Relaxed structures from a DFT study of O on Se's site in GeSe2 (I-42d)

They can include metastable forms and reference structures, such as a clean host or a free molecule. Learned potentials proposed many of the starting structures, and made any amorphous part.

A periodic cell (Ge16OSe31), relaxed in r2SCAN+rVV10:
48
Lattice="-11.5864 0 0 0 -11.5864 0 -5.7932 -5.7932 9.6418" pbc="T T T"
Ge -5.761 -5.806 0.011
Ge -11.637 -11.383 0.128
O -10.871 -10.147 1.206
Se -4.332 -10.135 1.212
Se -1.428 -7.316 1.155
Se -7.197 -7.242 1.23
Se -10.165 -4.346 1.2
Se -4.326 -4.346 1.204
Se -7.192 -1.458 1.173
Se -1.441 -1.386 1.227
Ge -11.627 -8.89 2.271
Ge -5.765 -8.7 2.435
Ge -11.584 -2.864 2.395
Ge -5.759 -2.886 2.402
Se -10.073 -7.469 3.351
Se -10.125 -13.014 3.586
Se -4.333 -13.032 3.627
Se -7.164 -10.195 3.629
Se -4.31 -7.246 3.627
Se -13.012 -4.322 3.604
Se -7.217 -4.32 3.602
Se -13.059 -10.174 3.655
Ge -8.672 -8.768 4.763
Ge -14.477 -2.899 4.815
Ge -8.681 -2.881 4.784
Ge -14.464 -8.677 4.855
Se -10.108 -4.377 5.948
Se -13.038 -13.052 6.033
Se -7.258 -13.025 6.016
Se -10.124 -10.147 6.024
Se -7.27 -7.253 5.956
Se -4.335 -4.343 6.023
Se -4.309 -10.126 6.078
Se -13.05 -7.236 6.103
Ge -8.689 -11.587 7.243
Ge -8.677 -5.802 7.197
Ge -14.46 -11.599 7.256
Ge -14.461 -5.715 7.278
Se -12.967 -15.88 8.434
Se -7.275 -15.883 8.391
Se -10.124 -13.044 8.434
Se -7.227 -10.15 8.441
Se -10.107 -7.231 8.431
Se -15.912 -13.046 8.453
Se -13.005 -10.159 8.452
Se -15.872 -7.006 8.685
Ge -11.555 -17.364 9.628
Ge -5.79 -11.609 9.636

A periodic cell (Ge16OSe31, charge +2), relaxed in r2SCAN+rVV10:
48
Lattice="-11.5864 0 0 0 -11.5864 0 -5.7932 -5.7932 9.6418" pbc="T T T"
Ge -11.598 -5.798 0.032
Ge -11.59 -11.397 0.198
Se -1.441 -7.404 1.095
Se -4.287 -10.181 1.209
Se -7.174 -7.224 1.172
Se -10.167 -4.348 1.241
Se -4.281 -4.345 1.207
Se -7.204 -1.485 1.165
O -10.818 -10.167 1.265
Se -1.456 -1.362 1.291
Ge -11.595 -8.905 2.298
Ge -5.73 -8.658 2.371
Ge -11.6 -2.87 2.447
Ge -5.762 -2.923 2.4
Se -10.11 -7.419 3.378
Se -4.342 -13.062 3.639
Se -10.066 -13.014 3.567
Se -7.142 -10.139 3.576
Se -4.228 -7.237 3.559
Se -7.239 -4.337 3.601
Se -13.031 -10.202 3.678
Se -13.004 -4.342 3.653
Ge -8.657 -8.71 4.739
Ge -8.628 -14.448 4.83
Ge -2.924 -2.937 4.85
Ge -14.446 -8.683 4.864
Se -10.107 -10.173 5.94
Se -7.171 -12.983 5.997
Se -7.229 -7.245 5.961
Se -4.371 -4.426 6.025
Se -10.088 -4.332 6
Se -13.054 -13.095 6.061
Se -4.337 -10.094 6.07
Se -13.043 -7.239 6.128
Ge -14.471 -11.56 7.236
Ge -8.645 -11.569 7.208
Ge -8.636 -5.773 7.203
Ge -14.488 -5.766 7.328
Se -7.152 -15.871 8.383
Se -10.076 -13.023 8.411
Se -12.947 -10.136 8.382
Se -10.057 -7.212 8.429
Se -13.003 -15.895 8.465
Se -15.886 -13.003 8.482
Se -7.226 -10.136 8.461
Se -15.886 -7.078 8.745
Ge -11.515 -11.577 9.625
Ge -11.562 -5.791 9.632

A periodic cell (Ge16OSe31, charge -2), relaxed in r2SCAN+rVV10:
48
Lattice="-11.5864 0 0 0 -11.5864 0 -5.7932 -5.7932 9.6418" pbc="T T T"
Ge -5.848 -5.874 0.006
Ge -11.497 -5.75 0.032
Ge -0.132 -11.489 0.179
Se -1.386 -7.364 0.996
Se -7.092 -1.48 1.024
Se -4.351 -4.356 1.065
O -10.933 -10.187 1.178
Se -4.323 -10.104 1.319
Se -7.202 -7.272 1.28
Se -10.186 -4.329 1.325
Se -1.454 -1.45 1.319
Ge -11.652 -8.898 2.228
Ge -5.736 -2.907 2.325
Ge -5.806 -8.713 2.74
Ge -11.616 -2.884 2.758
Se -9.812 -12.746 3.444
Se -7.607 -10.483 3.371
Se -10.14 -7.505 3.385
Se -4.026 -6.983 3.511
Se -13.353 -4.623 3.523
Se -4.35 -13.116 3.641
Se -7.211 -4.252 3.585
Se -13.062 -10.1 3.691
Ge -8.599 -14.282 4.746
Ge -8.764 -8.947 4.695
Ge -14.427 -8.5 4.837
Ge -2.975 -3.089 4.803
Se -7.274 -7.359 5.75
Se -10.048 -4.31 5.807
Se -13.067 -13.138 5.878
Se -4.313 -10.061 5.939
Se -7.176 -13.034 6.174
Se -10.182 -10.125 6.176
Se -4.404 -4.327 6.229
Se -13.03 -7.243 6.289
Ge -8.627 -5.825 7.02
Ge -14.47 -11.607 7.088
Ge -8.68 -11.586 7.287
Ge -14.49 -5.728 7.4
Se -7.27 -15.97 8.344
Se -10.105 -7.155 8.285
Se -15.905 -12.983 8.36
Se -13.029 -10.222 8.355
Se -13.027 -15.855 8.549
Se -10.127 -13.056 8.456
Se -7.234 -10.15 8.503
Se -15.897 -7.072 8.761
Ge -11.444 -17.269 9.633

A periodic cell (Ge16OSe31, charge -1, atomic moments summing to 0.6 μB), relaxed in r2SCAN+rVV10:
48
Lattice="-11.5864 0 0 0 -11.5864 0 -5.7932 -5.7932 9.6418" pbc="T T T"
Ge -11.551 -5.801 0.013
Ge -5.792 -5.824 0.02
Ge -0.106 -11.409 0.149
Se -1.433 -7.32 1.111
Se -7.14 -1.457 1.117
O -10.917 -10.138 1.189
Se -4.294 -10.136 1.236
Se -10.179 -4.347 1.239
Se -4.32 -4.345 1.152
Se -7.198 -7.244 1.263
Se -1.466 -1.381 1.276
Ge -11.658 -8.884 2.266
Ge -5.734 -2.884 2.374
Ge -5.766 -8.727 2.514
Ge -11.6 -2.868 2.543
Se -10.122 -7.47 3.373
Se -9.962 -12.869 3.516
Se -7.351 -10.289 3.514
Se -4.224 -7.173 3.608
Se -13.203 -4.456 3.557
Se -7.208 -4.27 3.593
Se -4.351 -13.056 3.663
Se -13.06 -10.149 3.691
Ge -8.713 -8.816 4.738
Ge -8.652 -14.371 4.763
Ge -2.924 -2.973 4.818
Ge -14.457 -8.623 4.877
Se -7.264 -7.277 5.864
Se -10.098 -4.346 5.858
Se -13.041 -13.082 5.974
Se -4.319 -10.123 6.04
Se -7.221 -13.036 6.103
Se -10.145 -10.121 6.098
Se -4.364 -4.326 6.131
Se -13.049 -7.246 6.204
Ge -8.665 -5.798 7.096
Ge -14.469 -11.626 7.203
Ge -8.684 -11.581 7.264
Ge -14.473 -5.712 7.346
Se -10.109 -7.204 8.331
Se -7.291 -15.907 8.355
Se -15.92 -13.05 8.416
Se -10.134 -13.039 8.441
Se -13.037 -10.193 8.433
Se -12.971 -15.863 8.478
Se -7.233 -10.151 8.479
Se -15.881 -7.015 8.746
Ge -11.493 -17.334 9.616

A periodic cell (Ge16OSe31, charge +1, atomic moments summing to 0.7 μB), relaxed in r2SCAN+rVV10:
48
Lattice="-11.5864 0 0 0 -11.5864 0 -5.7932 -5.7932 9.6418" pbc="T T T"
Ge -5.748 -5.798 0.024
Ge -0.041 -5.819 0.012
Ge -11.651 -11.394 0.143
Se -1.476 -7.356 1.135
O -10.902 -10.151 1.225
Se -4.305 -10.147 1.21
Se -7.199 -7.236 1.227
Se -10.202 -4.352 1.214
Se -4.296 -4.34 1.204
Se -7.198 -1.463 1.151
Se -1.486 -1.377 1.236
Ge -11.652 -8.894 2.294
Ge -5.752 -8.686 2.418
Ge -11.62 -2.853 2.403
Ge -5.755 -2.89 2.39
Se -10.082 -7.47 3.34
Se -10.101 -13.005 3.535
Se -4.348 -13.033 3.635
Se -7.14 -10.177 3.631
Se -4.276 -7.249 3.615
Se -13.022 -4.315 3.631
Se -7.221 -4.314 3.59
Se -13.071 -10.18 3.691
Ge -2.918 -14.484 4.839
Ge -8.681 -8.759 4.757
Ge -8.678 -2.871 4.777
Ge -14.474 -8.687 4.901
Se -7.264 -7.251 5.945
Se -10.132 -4.353 5.929
Se -7.242 -13.009 5.986
Se -10.148 -10.171 5.98
Se -4.369 -4.377 6.016
Se -13.053 -13.07 6.066
Se -4.345 -10.129 6.102
Se -13.048 -7.238 6.128
Ge -8.697 -11.592 7.215
Ge -8.685 -5.776 7.159
Ge -14.481 -11.59 7.274
Ge -14.477 -5.725 7.298
Se -7.227 -15.881 8.34
Se -12.974 -15.876 8.43
Se -10.132 -13.037 8.42
Se -12.989 -10.158 8.443
Se -7.251 -10.156 8.433
Se -10.086 -7.209 8.419
Se -15.914 -13.039 8.494
Se -15.877 -7.018 8.72
Ge -11.554 -17.353 9.623

A periodic cell (Ge16OSe31, charge -2), relaxed in r2SCAN+rVV10:
48
Lattice="-11.5864 0 0 0 -11.5864 0 -5.7932 -5.7932 9.6418" pbc="T T T"
Ge -5.689 -5.649 0.01
Ge -0.071 -6.01 0.072
Ge -11.527 -11.173 0.177
Se -4.286 -10.211 1.085
Se -7.132 -7.205 1.119
Se -10.169 -4.413 1.082
Se -1.382 -1.287 1.123
Se -4.235 -4.376 1.389
Se -7.194 -1.435 1.376
O -10.789 -10.123 1.463
Se -1.49 -7.263 1.496
Ge -5.744 -8.754 2.299
Ge -11.559 -2.852 2.273
Ge -11.609 -8.864 2.468
Ge -5.715 -2.896 2.495
Se -10.104 -13.061 3.527
Se -7.234 -10.172 3.451
Se -10.08 -7.395 3.517
Se -12.969 -4.251 3.547
Se -4.36 -7.348 3.609
Se -4.303 -13.011 3.704
Se -7.196 -4.344 3.653
Se -13.045 -10.212 3.787
Ge -8.537 -8.685 4.799
Ge -8.738 -2.956 4.813
Ge -14.35 -14.398 4.863
Ge -2.975 -8.767 4.926
Se -7.277 -13.025 5.926
Se -10.026 -10.158 5.926
Se -4.219 -4.363 5.932
Se -13.104 -7.249 6.035
Se -10.073 -4.446 6.008
Se -7.225 -7.262 6.111
Se -13.034 -13.006 6.184
Se -4.334 -10.159 6.217
Ge -8.671 -11.605 7.213
Ge -14.429 -5.715 7.291
Ge -8.618 -5.782 7.548
Ge -14.494 -11.611 7.627
Se -10.38 -7.466 8.318
Se -6.845 -15.524 8.364
Se -12.734 -9.931 8.367
Se -12.939 -15.931 8.497
Se -16.229 -13.369 8.466
Se -10.088 -12.993 8.485
Se -7.218 -10.26 8.505
Se -15.833 -6.924 8.763
Ge -11.568 -5.943 9.624

A periodic cell (Ge16OSe31, charge -2), relaxed in r2SCAN+rVV10:
48
Lattice="-11.5864 0 0 0 -11.5864 0 -5.7932 -5.7932 9.6418" pbc="T T T"
Ge -0.08 -11.433 0.094
Ge -5.767 -11.605 0.316
Ge -11.605 -5.828 0.378
Se -1.76 -7.676 1.044
Se -4.035 -9.866 1.076
Se -9.86 -4.044 1.079
Se -7.472 -1.786 1.078
O -10.968 -10.21 1.224
Se -7.125 -7.279 1.228
Se -4.376 -4.399 1.225
Se -1.386 -1.44 1.243
Ge -11.821 -8.969 2.249
Ge -5.576 -8.679 2.38
Ge -5.936 -2.996 2.37
Ge -11.401 -2.851 2.358
Se -10.162 -7.536 3.211
Se -7.109 -10.207 3.415
Se -12.944 -4.347 3.435
Se -4.391 -13.125 3.482
Se -10.164 -13.018 3.786
Se -13.018 -10.262 3.843
Se -4.331 -7.262 3.814
Se -7.204 -4.411 3.788
Ge -8.671 -8.817 4.583
Ge -2.867 -2.948 4.668
Ge -8.68 -14.511 4.89
Ge -14.457 -8.735 4.955
Se -7.324 -7.314 5.83
Se -13.09 -13.093 5.941
Se -10.062 -10.188 5.913
Se -10.153 -4.41 6.023
Se -4.269 -4.362 5.952
Se -7.209 -13.067 6.069
Se -4.359 -10.14 6.164
Se -13.026 -7.265 6.159
Ge -8.595 -11.527 7.238
Ge -8.763 -5.959 7.188
Ge -14.57 -11.748 7.272
Ge -14.388 -5.662 7.297
Se -7.281 -16.017 8.263
Se -10.12 -13.003 8.309
Se -13.014 -10.287 8.329
Se -12.937 -15.917 8.537
Se -7.185 -10.187 8.516
Se -10.145 -7.265 8.529
Se -15.965 -13.064 8.591
Se -15.879 -6.989 8.591
Ge -11.549 -11.632 9.603

A periodic cell (Ge32OSe63), relaxed in r2SCAN+rVV10:
96
Lattice="0 -11.5864 -9.6418 -11.5864 0 -9.6418 11.5864 0 -9.6418" pbc="T T T"
Se -1.508 -10.203 -25.315
Ge 2.883 -8.777 -24.174
Se 1.435 -10.161 -22.914
Se -4.32 -10.113 -22.887
Se -1.438 -7.231 -22.928
Ge -2.894 -11.583 -21.692
Ge -2.887 -5.798 -21.703
Ge 2.863 -5.819 -21.729
Se -7.218 -10.086 -20.458
Se -1.444 -10.149 -20.485
Se 4.334 -10.15 -20.508
Se -4.338 -7.228 -20.49
Se 1.432 -7.244 -20.491
Se -1.452 -4.357 -20.488
Ge -5.795 -11.574 -19.282
Ge -5.774 -5.782 -19.273
Ge -0.001 -5.79 -19.284
Ge 5.778 -5.807 -19.301
Ge 11.523 -11.383 -19.142
O -10.877 -10.141 -18.079
Se -4.345 -10.138 -18.081
Se 1.437 -10.137 -18.08
Se 7.206 -10.134 -18.085
Se -7.217 -7.218 -18.064
Se -1.438 -7.233 -18.071
Se 4.343 -7.24 -18.071
Se -4.357 -4.321 -18.055
Se 1.426 -4.316 -18.097
Se -1.453 -1.378 -18.04
Ge 11.526 -8.896 -17.016
Ge -5.798 -8.706 -16.877
Ge 0 -8.688 -16.874
Ge 5.778 -8.692 -16.865
Ge -0.008 -2.865 -16.884
Se -10.116 -7.47 -15.92
Se -7.215 -10.195 -15.698
Se -1.445 -10.127 -15.67
Se 4.336 -10.13 -15.651
Se -4.364 -7.266 -15.66
Se 7.248 -7.256 -15.68
Se 1.443 -7.247 -15.668
Se -1.457 -4.308 -15.689
Se 4.344 -4.331 -15.677
Se 1.446 -1.442 -15.671
Se -7.26 -4.306 -15.629
Se -4.378 -1.442 -15.629
Ge -2.896 -8.691 -14.467
Ge 2.886 -8.685 -14.457
Ge 8.706 -8.686 -14.476
Ge -2.907 -2.888 -14.458
Ge 2.899 -2.892 -14.472
Se -7.315 -7.251 -13.354
Se -4.325 -10.152 -13.267
Se -1.464 -7.219 -13.285
Se 4.335 -7.242 -13.259
Se -10.169 -4.342 -13.251
Se -4.34 -4.341 -13.256
Se 1.462 -4.345 -13.259
Se 7.26 -4.342 -13.254
Se 4.333 -1.446 -13.261
Se 1.436 -10.112 -13.239
Se -1.46 -1.467 -13.233
Se -7.315 -1.436 -13.167
Ge -2.91 -5.8 -12.056
Ge 2.884 -0.008 -12.057
Ge 2.88 -11.504 -11.981
Ge 2.899 -5.8 -12.046
Se -4.376 -7.245 -10.881
Se -7.259 -4.388 -10.887
Se -4.36 -1.425 -10.861
Se -1.509 -10.073 -10.844
Se 1.446 -7.249 -10.85
Se -1.46 -4.381 -10.826
Se 4.343 -4.361 -10.838
Se 1.445 -1.446 -10.843
Se 7.246 -1.434 -10.843
Se -10.122 -1.225 -10.6
Ge 5.78 0 -9.651
Ge -0.006 -5.826 -9.635
Ge 0.001 -0.003 -9.639
Se -1.447 -7.315 -8.48
Se -4.356 -4.365 -8.461
Se -7.212 -1.471 -8.452
Se 1.426 -4.376 -8.421
Se -1.436 -1.457 -8.441
Se 4.345 -1.443 -8.436
Ge -5.774 -2.909 -7.239
Ge 0 -2.903 -7.23
Ge 5.777 -2.881 -7.209
Se -1.45 -4.335 -6.026
Se -4.34 -1.465 -6.02
Se 1.432 -1.451 -6.022
Ge -2.885 -2.894 -4.811
Ge 2.864 -2.875 -4.783
Se -1.439 -1.45 -3.597
Ge -2.884 0 -2.402

A periodic cell (Ge32OSe63, charge -2), relaxed in r2SCAN+rVV10:
96
Lattice="0 -11.5864 -9.6418 -11.5864 0 -9.6418 11.5864 0 -9.6418" pbc="T T T"
Ge -0.082 -8.86 -26.532
Se -1.493 -10.223 -25.204
Ge 2.886 -8.76 -24.154
Ge -2.892 -8.703 -24.062
Se 1.447 -10.141 -22.88
Se -1.448 -7.243 -22.881
Se -4.328 -10.105 -22.805
Ge 2.873 -5.826 -21.699
Ge 8.728 -11.56 -21.352
Se -7.175 -10.054 -20.501
Se -1.442 -4.315 -20.501
Se -1.427 -10.164 -20.444
Se 4.317 -10.23 -20.445
Se 1.432 -7.227 -20.444
Se -4.319 -7.134 -20.441
Ge -5.805 -11.56 -19.285
Ge -0.02 -5.756 -19.274
Se 7.249 -10.241 -18.208
Se -7.249 -7.107 -18.192
Se -1.466 -1.219 -18.194
Se -4.389 -10.082 -18.101
Se 1.449 -10.139 -18.065
Se 4.404 -7.295 -18.083
Se -1.432 -7.223 -18.057
Se 1.38 -4.243 -18.11
O -10.823 -10.106 -17.88
Se -4.318 -4.34 -17.894
Ge -5.864 -8.61 -16.959
Ge -0.066 -2.721 -16.975
Ge 5.846 -8.799 -16.934
Ge 0.006 -8.687 -16.856
Ge -5.807 -2.881 -16.781
Se -7.257 -10.133 -15.786
Se -10.138 -7.411 -15.817
Se 1.452 -1.392 -15.757
Se -1.454 -10.139 -15.69
Se 4.34 -10.132 -15.696
Se -4.374 -7.269 -15.714
Se 7.233 -7.33 -15.684
Se 1.46 -7.238 -15.676
Se 4.337 -4.322 -15.696
Se -1.442 -4.213 -15.742
Se -7.239 -4.33 -15.556
Se -4.386 -1.419 -15.56
Ge -2.984 -8.766 -14.478
Ge 2.978 -8.614 -14.455
Ge 2.819 -2.917 -14.502
Ge -8.726 -2.896 -14.404
Ge -2.896 -2.87 -14.436
Se 1.503 -10.139 -13.374
Se -1.526 -7.204 -13.433
Se 7.317 -4.348 -13.373
Se 4.289 -1.42 -13.386
Se -7.296 -7.28 -13.291
Se -4.333 -4.335 -13.253
Se -4.305 -10.217 -13.225
Se 4.306 -7.167 -13.197
Se -10.169 -4.343 -13.201
Se 1.472 -4.344 -13.231
Se -1.443 -1.489 -13.17
Se -7.317 -1.456 -13.147
Ge -2.913 -5.838 -12.091
Ge 8.699 -5.755 -12.068
Ge 2.895 -0.031 -12.072
Ge 2.897 -11.468 -12.003
Ge -2.881 -0.003 -12.012
Ge 2.851 -5.785 -11.743
Se -1.092 -9.731 -10.985
Se 1.099 -7.594 -10.956
Se 4.622 -4.11 -10.992
Se 6.947 -1.674 -11.002
Se -4.371 -7.285 -10.907
Se -7.242 -4.406 -10.853
Se 1.45 -1.473 -10.865
Se -1.453 -4.495 -10.815
Se -4.347 -1.425 -10.82
Se -10.07 -1.106 -10.531
Ge -5.771 -5.836 -9.659
Ge 5.835 -5.601 -9.662
Ge 5.753 -0.178 -9.67
Ge -0.074 -6.051 -9.643
Ge 0.039 -0.028 -9.63
Ge 0.012 -11.155 -9.512
Se 1.438 -4.506 -8.577
Se -4.339 -4.381 -8.451
Se -7.199 -1.476 -8.45
Se -1.379 -1.512 -8.453
Se 4.305 -1.417 -8.258
Se -1.532 -7.254 -8.213
Ge 0.056 -3.029 -7.31
Ge -5.752 -2.908 -7.228
Se -1.455 -4.349 -6.07
Se 1.434 -1.536 -6.077
Se -4.313 -1.453 -6.036
Ge -2.791 -2.822 -4.807
Se -1.45 -1.407 -3.524

A periodic cell (Ge32OSe63, charge -1, atomic moments summing to 0.6 μB), relaxed in r2SCAN+rVV10:
96
Lattice="0 -11.5864 -9.6418 -11.5864 0 -9.6418 11.5864 0 -9.6418" pbc="T T T"
Se -1.499 -10.217 -25.309
Ge 2.869 -8.793 -24.191
Se 1.432 -10.173 -22.911
Se -4.311 -10.115 -22.887
Se -1.443 -7.23 -22.921
Ge -2.886 -11.582 -21.686
Ge -2.886 -5.794 -21.693
Ge 2.854 -5.832 -21.731
Se -7.224 -10.077 -20.462
Se -1.439 -10.135 -20.484
Se 4.331 -10.136 -20.507
Se 1.423 -7.265 -20.495
Se -4.336 -7.233 -20.487
Se -1.451 -4.343 -20.485
Ge -5.796 -11.581 -19.297
Ge 5.777 -11.584 -19.295
Ge -5.777 -5.779 -19.277
Ge 0.001 -5.791 -19.288
Ge 11.518 -11.382 -19.153
O -10.879 -10.14 -18.09
Se -4.354 -10.142 -18.085
Se 1.44 -10.139 -18.074
Se 7.206 -10.137 -18.078
Se -7.222 -7.216 -18.067
Se -1.432 -7.229 -18.058
Se 4.343 -7.249 -18.082
Se 1.43 -4.317 -18.1
Se -4.358 -4.325 -18.048
Se -1.45 -1.379 -18.045
Ge 11.516 -8.902 -17.024
Ge -5.808 -8.711 -16.878
Ge 0.003 -8.69 -16.865
Ge 5.778 -8.692 -16.86
Ge -0.002 -2.863 -16.881
Ge -5.806 -2.88 -16.844
Se -10.125 -7.471 -15.936
Se -7.227 -10.219 -15.713
Se -1.441 -10.146 -15.673
Se -4.372 -7.26 -15.668
Se 1.446 -7.235 -15.669
Se 7.243 -7.241 -15.681
Se -1.447 -4.318 -15.686
Se 4.351 -4.349 -15.684
Se 1.452 -1.424 -15.685
Se 4.337 -10.141 -15.647
Se -7.254 -4.316 -15.63
Se -4.378 -1.427 -15.63
Ge -2.902 -8.7 -14.483
Ge 2.889 -8.682 -14.461
Ge 8.706 -8.682 -14.483
Ge -2.9 -2.883 -14.468
Ge 2.905 -2.89 -14.487
Se -7.33 -7.266 -13.363
Se -4.326 -10.162 -13.275
Se -1.472 -7.23 -13.292
Se 4.333 -7.238 -13.256
Se -10.173 -4.352 -13.259
Se -4.336 -4.343 -13.271
Se 1.469 -4.341 -13.265
Se 7.259 -4.345 -13.252
Se 4.334 -1.45 -13.257
Se 1.437 -10.115 -13.246
Se -1.455 -1.465 -13.234
Se -7.324 -1.441 -13.169
Ge -2.914 -5.806 -12.064
Ge 2.877 -11.503 -11.981
Ge 2.901 -5.793 -12.039
Ge 2.887 -0.012 -12.05
Ge 8.696 -0.008 -12.038
Se -1.505 -10.063 -10.859
Se -4.385 -7.264 -10.905
Se 1.445 -7.265 -10.865
Se -7.266 -4.387 -10.905
Se -4.361 -1.44 -10.879
Se -1.463 -4.375 -10.846
Se 4.348 -4.34 -10.838
Se 1.447 -1.461 -10.842
Se 7.241 -1.45 -10.838
Se -10.126 -1.233 -10.602
Ge -5.813 -5.815 -9.678
Ge -0.012 -5.833 -9.654
Ge 0.006 -0.003 -9.643
Se -1.455 -7.319 -8.487
Se -4.363 -4.368 -8.477
Se -7.215 -1.479 -8.462
Se 1.417 -4.384 -8.426
Se -1.435 -1.455 -8.443
Se 4.346 -1.44 -8.426
Ge -5.775 -2.914 -7.244
Ge -0.004 -2.908 -7.229
Se -1.45 -4.353 -6.029
Se -4.344 -1.46 -6.029
Se 1.428 -1.442 -6.028
Ge -2.889 -2.9 -4.822
Ge 2.858 -2.881 -4.794
Se -1.449 -1.459 -3.597

A periodic cell (Ge32OSe63, charge +1, atomic moments summing to 0.7 μB), relaxed in r2SCAN+rVV10:
96
Lattice="0 -11.5864 -9.6418 -11.5864 0 -9.6418 11.5864 0 -9.6418" pbc="T T T"
Se -1.507 -10.212 -25.316
Ge 2.882 -8.776 -24.182
Se 1.435 -10.158 -22.917
Se -4.324 -10.123 -22.892
Se -1.442 -7.24 -22.925
Ge 2.861 -5.817 -21.732
Se -1.445 -10.147 -20.489
Se 4.33 -10.142 -20.507
Se -4.339 -7.227 -20.494
Se 1.433 -7.247 -20.492
Se -1.456 -4.352 -20.491
Se -7.226 -10.084 -20.448
Ge -5.795 -11.575 -19.283
Ge -5.78 -5.785 -19.278
Ge -0.003 -5.79 -19.291
Ge 5.771 -5.812 -19.3
Ge 11.525 -11.378 -19.145
O -10.875 -10.14 -18.081
Se -4.34 -10.142 -18.082
Se 1.443 -10.137 -18.081
Se 7.21 -10.141 -18.084
Se -7.221 -7.226 -18.07
Se -1.44 -7.236 -18.076
Se 4.335 -7.249 -18.076
Se -4.359 -4.314 -18.072
Se 1.424 -4.316 -18.104
Se -1.46 -1.369 -18.042
Ge 11.528 -8.898 -17.019
Ge -5.795 -8.705 -16.883
Ge 0.002 -8.69 -16.879
Ge 5.774 -8.694 -16.87
Ge -0.015 -2.869 -16.893
Se -10.118 -7.464 -15.926
Se -7.217 -10.196 -15.708
Se -1.448 -10.129 -15.678
Se 4.336 -10.136 -15.653
Se -4.362 -7.259 -15.667
Se 7.243 -7.258 -15.681
Se 1.445 -7.246 -15.673
Se -1.466 -4.314 -15.697
Se 4.339 -4.337 -15.685
Se 1.44 -1.445 -15.681
Se -7.26 -4.304 -15.638
Se -4.384 -1.439 -15.633
Ge -2.894 -8.687 -14.473
Ge 2.884 -8.688 -14.462
Ge 8.702 -8.693 -14.476
Ge -2.912 -2.89 -14.463
Ge 2.893 -2.895 -14.478
Se -7.315 -7.252 -13.353
Se -4.326 -10.146 -13.272
Se -1.461 -7.222 -13.282
Se 4.33 -7.246 -13.256
Se -10.169 -4.335 -13.254
Se -4.344 -4.346 -13.258
Se 1.454 -4.343 -13.259
Se 7.257 -4.341 -13.262
Se 4.33 -1.448 -13.27
Se 1.433 -10.116 -13.243
Se -1.461 -1.47 -13.241
Se -7.315 -1.433 -13.172
Ge -2.886 -11.58 -12.051
Ge -2.91 -5.804 -12.056
Ge 8.699 -5.797 -12.067
Ge -2.893 -0.001 -12.052
Ge 2.886 -0.006 -12.062
Ge 2.878 -11.504 -11.981
Ge 2.894 -5.798 -12.047
Se -4.38 -7.252 -10.882
Se -7.268 -4.387 -10.878
Se -4.359 -1.43 -10.861
Se 7.244 -1.432 -10.851
Se -1.512 -10.064 -10.845
Se 1.443 -7.248 -10.844
Se -1.465 -4.378 -10.824
Se 4.336 -4.356 -10.836
Se 1.45 -1.445 -10.844
Se -10.121 -1.231 -10.594
Ge 5.775 0 -9.657
Ge -0.009 -5.822 -9.633
Ge 0.004 0 -9.642
Se -1.454 -7.318 -8.483
Se -4.361 -4.375 -8.453
Se -7.22 -1.466 -8.451
Se 1.428 -4.372 -8.423
Se -1.439 -1.446 -8.44
Se 4.337 -1.441 -8.443
Ge -5.781 -2.907 -7.244
Ge -0.001 -2.899 -7.234
Ge 5.773 -2.879 -7.221
Se -1.45 -4.336 -6.031
Se -4.337 -1.461 -6.035
Se 1.435 -1.442 -6.032
Ge -2.887 -2.891 -4.819
Ge 2.864 -2.872 -4.791
Se -1.442 -1.449 -3.6

A periodic cell (Ge16OSe31, charge -2), relaxed in r2SCAN+rVV10:
48
Lattice="-11.5864 0 0 0 -11.5864 0 -5.7932 -5.7932 9.6418" pbc="T T T"
Ge -5.663 -11.443 0.018
Ge -5.88 -5.894 0.041
Ge -11.539 -5.729 0.008
Ge -0.145 -11.489 0.175
Se -1.397 -7.357 0.98
Se -7.101 -1.464 1.038
Se -4.38 -4.37 1.097
O -10.959 -10.185 1.181
Se -7.256 -7.262 1.32
Se -10.204 -4.337 1.323
Se -1.496 -1.427 1.329
Se -4.35 -10.087 1.371
Ge -11.68 -8.895 2.227
Ge -5.752 -2.896 2.342
Ge -11.636 -2.881 2.714
Ge -5.849 -8.693 2.816
Se -7.678 -10.521 3.378
Se -10.162 -7.509 3.377
Se -9.875 -12.766 3.458
Se -4.024 -6.931 3.513
Se -13.341 -4.587 3.518
Se -7.228 -4.247 3.593
Se -4.367 -13.103 3.659
Se -13.087 -10.085 3.701
Ge -8.808 -8.968 4.693
Ge -8.626 -14.294 4.755
Ge -14.443 -8.464 4.833
Ge -2.983 -3.064 4.815
Se -7.288 -7.377 5.709
Se -10.074 -4.321 5.799
Se -13.076 -13.116 5.883
Se -4.324 -10.042 5.924
Se -7.224 -13.022 6.184
Se -10.227 -10.124 6.199
Se -4.396 -4.318 6.242
Se -13.03 -7.231 6.297
Ge -8.647 -5.846 6.998
Ge -14.49 -11.583 7.086
Ge -8.728 -11.584 7.32
Ge -14.468 -5.704 7.42
Se -7.294 -15.991 8.33
Se -15.954 -12.96 8.328
Se -10.13 -7.135 8.3
Se -13.037 -10.228 8.378
Se -10.156 -13.074 8.483
Se -7.286 -10.113 8.509
Se -13.03 -15.811 8.573
Se -15.884 -7.052 8.775
